Relaxed structures: SnSi7

Biaxial strain was applied to SnSi7 in the (001) plane. Positive strain is tensile. The atoms and the rest of the lattice relaxed, so that the only stress is the imposed one.

SnSi7 (I-42m), relaxed in rev-vdW-DF2 (VASP):
{"group": "I-42m", "cell": {"a": 5.598, "c": 11.171}, "sites": [["Si", "2a", 0, 0, 0], ["Si", "4d", 0, 0.5, 0.25], ["Si", "8i", 0.2324, 0.2324, 0.8686], ["Sn", "2b", 0, 0, 0.5]]}

SnSi7 (I-42m), -1% biaxial strain in the (001) plane, relaxed in r2SCAN (VASP):
{"group": "I-42m", "cell": {"a": 5.521, "c": 11.217}, "sites": [["Si", "2a", 0, 0, 0], ["Si", "4d", 0, 0.5, 0.25], ["Si", "8i", 0.2331, 0.2331, 0.8689], ["Sn", "2b", 0, 0, 0.5]]}

SnSi7 (I-42m), -1% biaxial strain in the (001) plane, relaxed in PBEsol (Quantum ESPRESSO):
{"group": "I-42m", "cell": {"a": 5.51, "c": 11.199}, "sites": [["Si", "2a", 0, 0, 0], ["Si", "4d", 0, 0.5, 0.25], ["Si", "8i", 0.2328, 0.2328, 0.8687], ["Sn", "2b", 0, 0, 0.5]]}

SnSi7 (I-42m), -1% biaxial strain in the (001) plane, relaxed in rev-vdW-DF2 (VASP):
{"group": "I-42m", "cell": {"a": 5.542, "c": 11.26}, "sites": [["Si", "2a", 0, 0, 0], ["Si", "4d", 0, 0.5, 0.25], ["Si", "8i", 0.2323, 0.2323, 0.8686], ["Sn", "2b", 0, 0, 0.5]]}

SnSi7 (I-42m), -2% biaxial strain in the (001) plane, relaxed in r2SCAN (VASP):
{"group": "I-42m", "cell": {"a": 5.465, "c": 11.301}, "sites": [["Si", "2a", 0, 0, 0], ["Si", "4d", 0, 0.5, 0.25], ["Si", "8i", 0.233, 0.233, 0.8689], ["Sn", "2b", 0, 0, 0.5]]}

SnSi7 (I-42m), -2% biaxial strain in the (001) plane, relaxed in PBEsol (Quantum ESPRESSO):
{"group": "I-42m", "cell": {"a": 5.454, "c": 11.29}, "sites": [["Si", "2a", 0, 0, 0], ["Si", "4d", 0, 0.5, 0.25], ["Si", "8i", 0.2326, 0.2326, 0.8687], ["Sn", "2b", 0, 0, 0.5]]}

SnSi7 (I-42m), -2% biaxial strain in the (001) plane, relaxed in rev-vdW-DF2 (VASP):
{"group": "I-42m", "cell": {"a": 5.486, "c": 11.349}, "sites": [["Si", "2a", 0, 0, 0], ["Si", "4d", 0, 0.5, 0.25], ["Si", "8i", 0.2321, 0.2321, 0.8686], ["Sn", "2b", 0, 0, 0.5]]}

SnSi7 (I-42m), -3% biaxial strain in the (001) plane, relaxed in r2SCAN (VASP):
{"group": "I-42m", "cell": {"a": 5.41, "c": 11.385}, "sites": [["Si", "2a", 0, 0, 0], ["Si", "4d", 0, 0.5, 0.25], ["Si", "8i", 0.2328, 0.2328, 0.8688], ["Sn", "2b", 0, 0, 0.5]]}

SnSi7 (I-42m), -3% biaxial strain in the (001) plane, relaxed in PBEsol (Quantum ESPRESSO):
{"group": "I-42m", "cell": {"a": 5.399, "c": 11.381}, "sites": [["Si", "2a", 0, 0, 0], ["Si", "4d", 0, 0.5, 0.25], ["Si", "8i", 0.2324, 0.2324, 0.8687], ["Sn", "2b", 0, 0, 0.5]]}

SnSi7 (I-42m), -3% biaxial strain in the (001) plane, relaxed in rev-vdW-DF2 (VASP):
{"group": "I-42m", "cell": {"a": 5.43, "c": 11.437}, "sites": [["Si", "2a", 0, 0, 0], ["Si", "4d", 0, 0.5, 0.25], ["Si", "8i", 0.2319, 0.2319, 0.8685], ["Sn", "2b", 0, 0, 0.5]]}

SnSi7 (I-42m), -3% biaxial strain in the (001) plane, other dimensions held, relaxed in r2SCAN (VASP):
{"group": "I-42m", "cell": {"a": 5.41, "c": 11.133}, "sites": [["Si", "2a", 0, 0, 0], ["Si", "4d", 0, 0.5, 0.25], ["Si", "8i", 0.2327, 0.2327, 0.8687], ["Sn", "2b", 0, 0, 0.5]]}

SnSi7 (I-42m), -3% biaxial strain in the (001) plane, other dimensions held, relaxed in PBEsol (Quantum ESPRESSO):
{"group": "I-42m", "cell": {"a": 5.399, "c": 11.108}, "sites": [["Si", "2a", 0, 0, 0], ["Si", "4d", 0, 0.5, 0.25], ["Si", "8i", 0.2324, 0.2324, 0.8685], ["Sn", "2b", 0, 0, 0.5]]}

SnSi7 (I-42m), -3% biaxial strain in the (001) plane, other dimensions held, relaxed in rev-vdW-DF2 (VASP):
{"group": "I-42m", "cell": {"a": 5.43, "c": 11.171}, "sites": [["Si", "2a", 0, 0, 0], ["Si", "4d", 0, 0.5, 0.25], ["Si", "8i", 0.2318, 0.2318, 0.8684], ["Sn", "2b", 0, 0, 0.5]]}
